Relaxed structures: BiCu3S3

Biaxial strain was applied to BiCu3S3 in the (0001) plane. Positive strain is tensile. Indices refer to the conventional cell of the ordered crystal (R-3). The atoms and the rest of the lattice relaxed, so that the only stress is the imposed one.

BiCu3S3 (R-3), relaxed in PBEsol (GPAW):
{"group": "R-3", "cell": {"a": 6.67, "c": 19.679}, "sites": [["Bi", "6c", 0, 0, 0.3348], ["Cu", "18f", 0.0047, 0.6543, 0.1264], ["S", "18f", 0.0045, 0.6779, 0.9129]]}

BiCu3S3 (R-3), -1.6% biaxial strain in the (0001) plane, relaxed in PBEsol (GPAW):
{"group": "R-3", "cell": {"a": 6.563, "c": 19.959}, "sites": [["Bi", "6c", 0, 0, 0.3337], ["Cu", "18f", 0.0013, 0.6513, 0.1279], ["S", "18f", 0.0025, 0.6792, 0.9132]]}

BiCu3S3 (R-3), -0.8% biaxial strain in the (0001) plane, relaxed in PBEsol (GPAW):
{"group": "R-3", "cell": {"a": 6.617, "c": 19.818}, "sites": [["Bi", "6c", 0, 0, 0.3343], ["Cu", "18f", 0.0033, 0.3501, 0.1271], ["S", "18f", 0.0037, 0.3251, 0.913]]}

BiCu3S3 (R-3), +0.8% biaxial strain in the (0001) plane, relaxed in PBEsol (GPAW):
{"group": "R-3", "cell": {"a": 6.723, "c": 19.543}, "sites": [["Bi", "6c", 0, 0, 0.3351], ["Cu", "18f", 0.0058, 0.6551, 0.1258], ["S", "18f", 0.0051, 0.6772, 0.9129]]}

BiCu3S3 (R-3), +1.6% biaxial strain in the (0001) plane, relaxed in PBEsol (GPAW):
{"group": "R-3", "cell": {"a": 6.777, "c": 19.411}, "sites": [["Bi", "6c", 0, 0, 0.3353], ["Cu", "18f", 0.0067, 0.6558, 0.1251], ["S", "18f", 0.0042, 0.6612, 0.5794]]}

BiCu3S3 (R-3), +1.6% biaxial strain in the (0001) plane, other dimensions held, relaxed in PBEsol (GPAW):
{"group": "R-3", "cell": {"a": 6.777, "c": 19.678}, "sites": [["Bi", "6c", 0, 0, 0.3355], ["Cu", "18f", 0.0072, 0.6578, 0.1257], ["S", "18f", 0.0015, 0.6607, 0.5789]]}
